Relaxed structures: GeSiN2O

Films of GeSiN2O with (010) faces were cut to different thicknesses. Each has the bulk's composition, and bare surfaces. Indices refer to the conventional cell of the ordered crystal (Cc). The in-plane lattice was held at the bulk's, and all atoms relaxed.

GeSiN2O (Cc), relaxed in HSE06 (VASP):
{"group": "Cc", "cell": {"a": 9.13, "b": 5.632, "c": 4.984, "beta": 90.65}, "sites": [["Ge", "4a", 0.3218, 0.3429, 0.7751], ["N", "4a", 0.2139, 0.1139, 0.6063], ["N", "4a", 0.2839, 0.3655, 0.1304], ["O", "4a", 0.0058, 0.2227, 0.2113], ["Si", "4a", 0.1747, 0.1491, 0.2696]]}

The (010) surface of GeSiN2O (Cc), 5.6 Å film, relaxed in HSE06 (VASP):
20
Lattice="4.9824 0.0024 0 -0.1116 9.1291 0 0 0 17.3486" pbc="T T F"
N 1.826 1.959 6.545
N 1.879 7.229 6.496
O 3.983 9.083 6.573
Ge 3.426 1.54 6.934
Si 3.379 7.623 6.912
O 1.305 4.504 7.539
Ge 1.103 6.23 7.729
Si 1.164 2.913 7.775
N 4.319 6.656 7.915
N 4.477 2.487 8.035
N 1.986 2.486 9.314
N 1.828 6.655 9.433
Si 3.656 2.914 9.574
Ge 3.595 6.231 9.62
O 3.796 4.505 9.81
Ge 0.935 1.539 10.415
Si 0.888 7.622 10.437
N 4.317 1.961 10.804
O 1.491 9.081 10.775
N 4.37 7.23 10.852

The (010) surface of GeSiN2O (Cc), 5.6 Å film, relaxed in PBEsol (GPAW):
20
Lattice="5.0059 -0.0023 0 -0.1207 9.174 0 0 0 17.3486" pbc="T T F"
N 1.786 1.898 6.538
N 1.836 7.35 6.502
O 4.063 9.12 6.577
Ge 3.431 1.532 6.939
Si 3.379 7.668 6.916
O 1.388 4.522 7.432
Ge 1.099 6.255 7.72
Si 1.17 2.933 7.759
N 4.302 6.625 7.89
N 4.486 2.543 8.028
N 1.983 2.544 9.321
N 1.799 6.626 9.458
Si 3.673 2.932 9.59
Ge 3.602 6.254 9.629
O 3.891 4.521 9.917
Ge 0.928 1.533 10.41
Si 0.876 7.67 10.432
N 4.289 1.897 10.811
N 4.339 7.348 10.847
O 1.56 9.121 10.771

The (010) surface of GeSiN2O (Cc), 5.6 Å film, relaxed in r2SCAN (VASP):
20
Lattice="4.9842 -0.0009 0 -0.1177 9.1244 0 0 0 17.3486" pbc="T T F"
N 1.853 7.269 6.508
N 1.804 1.919 6.554
O 4.011 9.071 6.57
Ge 3.427 1.534 6.927
Si 3.374 7.622 6.909
O 1.341 4.498 7.501
Ge 1.095 6.226 7.726
Si 1.163 2.913 7.772
N 4.298 6.621 7.899
N 4.472 2.506 8.029
N 1.98 2.507 9.319
N 1.806 6.622 9.449
Si 3.655 2.912 9.576
Ge 3.587 6.225 9.622
O 3.833 4.497 9.848
Ge 0.935 1.535 10.422
Si 0.882 7.623 10.439
N 4.296 1.918 10.794
N 4.345 7.268 10.84
O 1.519 9.072 10.778

The (010) surface of GeSiN2O (Cc), 8.5 Å film, relaxed in HSE06 (VASP):
30
Lattice="4.9824 0.0024 0 -0.1116 9.1291 0 0 0 20.1725" pbc="T T F"
N 1.865 7.246 6.515
O 3.982 9.084 6.544
N 1.808 1.946 6.55
Ge 3.406 1.526 6.926
Si 3.365 7.643 6.919
O 1.241 4.509 7.439
Ge 1.096 6.232 7.74
Si 1.149 2.925 7.764
N 4.31 6.69 7.941
N 4.46 2.482 8.024
N 1.954 2.611 9.311
Si 3.634 2.944 9.501
N 1.785 6.514 9.451
Ge 3.564 6.197 9.567
O 3.949 4.503 9.829
O 1.402 9.067 10.344
Ge 1.129 1.632 10.605
N 4.331 1.951 10.722
Si 1.087 7.508 10.671
N 4.389 7.177 10.861
N 1.913 7.045 12.148
N 1.875 2.124 12.231
Ge 3.643 1.669 12.432
Si 3.584 7.49 12.408
O 3.677 9.075 12.734
Ge 0.859 6.089 13.247
Si 0.929 3.077 13.254
O 1.547 4.519 13.628
N 4.243 6.512 13.622
N 4.412 2.682 13.658

The (010) surface of GeSiN2O (Cc), 8.5 Å film, relaxed in PBEsol (GPAW):
30
Lattice="5.0059 -0.0023 0 -0.1207 9.174 0 0 0 20.1725" pbc="T T F"
N 1.765 1.896 6.527
N 1.83 7.357 6.512
O 4.057 9.124 6.532
Ge 3.405 1.516 6.921
Si 3.367 7.691 6.924
O 1.304 4.53 7.334
Si 1.151 2.946 7.739
Ge 1.097 6.26 7.731
N 4.305 6.681 7.929
N 4.466 2.533 8.005
N 1.946 2.667 9.308
Si 3.645 2.964 9.504
N 1.761 6.485 9.477
Ge 3.57 6.211 9.583
O 4.025 4.513 9.909
O 1.462 9.101 10.264
Ge 1.127 1.625 10.589
N 4.324 1.897 10.696
Si 1.081 7.552 10.668
N 4.389 7.252 10.864
N 1.863 2.095 12.244
N 1.903 7.121 12.167
Ge 3.661 1.672 12.442
Si 3.594 7.532 12.434
O 3.747 9.116 12.838
Si 0.924 3.105 13.249
Ge 0.842 6.105 13.252
O 1.614 4.538 13.641
N 4.208 6.482 13.646
N 4.393 2.768 13.661

The (010) surface of GeSiN2O (Cc), 8.5 Å film, relaxed in r2SCAN (VASP):
30
Lattice="4.9842 -0.0009 0 -0.1177 9.1244 0 0 0 20.1725" pbc="T T F"
N 1.847 7.277 6.522
O 4.008 9.076 6.535
N 1.785 1.913 6.551
Ge 3.403 1.521 6.915
Si 3.362 7.644 6.919
O 1.265 4.504 7.404
Ge 1.092 6.23 7.739
Si 1.145 2.925 7.759
N 4.298 6.67 7.936
N 4.454 2.495 8.017
N 1.945 2.631 9.312
Si 3.63 2.941 9.501
N 1.767 6.481 9.466
Ge 3.558 6.187 9.573
O 3.973 4.493 9.856
O 1.423 9.055 10.317
Ge 1.125 1.625 10.599
N 4.318 1.918 10.706
Si 1.079 7.504 10.671
N 4.378 7.193 10.86
N 1.865 2.109 12.237
N 1.903 7.058 12.155
Ge 3.643 1.667 12.433
Si 3.578 7.487 12.413
O 3.698 9.066 12.768
Si 0.929 3.082 13.253
Ge 0.852 6.083 13.258
O 1.574 4.514 13.637
N 4.218 6.475 13.622
N 4.398 2.714 13.65

The (010) surface of GeSiN2O (Cc), 11.3 Å film, relaxed in HSE06 (VASP):
40
Lattice="4.9824 0.0024 0 -0.1116 9.1291 0 0 0 22.9965" pbc="T T F"
N 1.859 7.241 6.507
O 3.974 9.085 6.532
N 1.801 1.945 6.558
Ge 3.399 1.522 6.931
Si 3.357 7.644 6.91
O 1.219 4.508 7.428
Ge 1.088 6.232 7.735
Si 1.14 2.926 7.77
N 4.305 6.699 7.937
N 4.455 2.467 8.038
N 1.946 2.629 9.318
N 1.776 6.508 9.447
Si 3.624 2.956 9.5
Ge 3.554 6.194 9.553
O 3.953 4.51 9.802
O 1.351 9.073 10.251
Ge 1.126 1.638 10.607
N 4.33 1.986 10.741
Si 1.081 7.519 10.655
N 4.385 7.167 10.852
N 1.894 7.166 12.145
N 1.839 1.985 12.255
Si 3.572 7.52 12.341
Ge 3.617 1.639 12.389
O 3.842 9.074 12.746
O 1.462 4.509 13.194
Ge 1.063 6.193 13.443
Si 1.133 2.955 13.496
N 4.268 6.509 13.55
N 4.437 2.63 13.678
N 1.964 2.466 14.959
N 1.813 6.698 15.06
Si 3.632 2.927 15.227
Ge 3.579 6.233 15.261
O 3.71 4.509 15.568
Ge 0.908 1.521 16.066
Si 0.866 7.643 16.086
N 4.293 1.946 16.438
N 4.35 7.242 16.49
O 1.483 9.084 16.465

The (010) surface of GeSiN2O (Cc), 11.3 Å film, relaxed in PBEsol (GPAW):
40
Lattice="5.0059 -0.0023 0 -0.1207 9.174 0 0 0 22.9965" pbc="T T F"
N 1.761 1.895 6.537
N 1.821 7.349 6.492
O 4.046 9.124 6.508
Ge 3.4 1.512 6.926
Si 3.356 7.692 6.903
O 1.279 4.527 7.322
Si 1.144 2.946 7.745
Ge 1.087 6.259 7.716
N 4.297 6.691 7.913
N 4.465 2.511 8.023
N 1.94 2.687 9.317
Si 3.636 2.978 9.505
N 1.751 6.485 9.462
Ge 3.557 6.209 9.558
O 4.032 4.525 9.875
O 1.4 9.111 10.16
Ge 1.128 1.632 10.591
Si 1.073 7.567 10.641
N 4.327 1.943 10.723
N 4.382 7.244 10.842
N 1.879 7.245 12.154
N 1.824 1.944 12.273
Ge 3.631 1.631 12.406
Si 3.576 7.566 12.355
O 3.902 9.11 12.837
O 1.529 4.526 13.122
Ge 1.054 6.211 13.439
Si 1.134 2.979 13.492
N 4.254 6.484 13.535
N 4.443 2.686 13.679
N 1.962 2.512 14.974
N 1.794 6.692 15.084
Si 3.647 2.945 15.251
Ge 3.59 6.258 15.28
O 3.782 4.526 15.674
Ge 0.897 1.513 16.07
Si 0.853 7.693 16.093
N 4.264 1.894 16.459
N 4.324 7.348 16.505
O 1.543 9.125 16.488

The (010) surface of GeSiN2O (Cc), 11.3 Å film, relaxed in r2SCAN (VASP):
40
Lattice="4.9842 -0.0009 0 -0.1177 9.1244 0 0 0 22.9965" pbc="T T F"
N 1.841 7.269 6.508
O 3.996 9.077 6.513
N 1.781 1.915 6.558
Ge 3.398 1.516 6.92
Si 3.354 7.646 6.904
O 1.239 4.502 7.395
Ge 1.084 6.229 7.73
Si 1.138 2.925 7.765
N 4.293 6.683 7.927
N 4.452 2.474 8.034
N 1.939 2.649 9.32
Si 3.622 2.954 9.502
N 1.759 6.478 9.458
Ge 3.547 6.185 9.554
O 3.978 4.502 9.823
O 1.365 9.063 10.216
Ge 1.124 1.632 10.601
N 4.319 1.961 10.733
Si 1.073 7.517 10.651
N 4.374 7.181 10.848
N 1.882 7.181 12.149
N 1.827 1.962 12.263
Si 3.565 7.516 12.345
Ge 3.616 1.632 12.395
O 3.857 9.062 12.781
O 1.486 4.503 13.174
Ge 1.055 6.186 13.442
Si 1.13 2.955 13.494
N 4.251 6.477 13.538
N 4.431 2.649 13.676
N 1.96 2.474 14.962
N 1.801 6.683 15.069
Si 3.63 2.925 15.231
Ge 3.576 6.229 15.266
O 3.731 4.502 15.601
Ge 0.906 1.517 16.077
Si 0.862 7.646 16.093
N 4.273 1.915 16.439
N 4.333 7.269 16.488
O 1.504 9.077 16.484
